Relaxed structures: Cu

In pure Cu, one Cu atom in 27 was replaced by Mn, Pd or Au. All runs used one cell of 27 atoms, in which the atoms and the lattice relaxed.

Pd substituting for Cu in Cu (Fm-3m), 1 in 27, relaxed in PBEsol (VASP):
{"group": "Fm-3m", "cell": {"a": 10.746}, "sites": [["Cu", "24e", 0, 0, 0.3333], ["Cu", "32f", 0.1666, 0.1666, 0.3334], ["Cu", "48h", 0, 0.1686, 0.1686], ["Pd", "4a", 0, 0, 0]]}
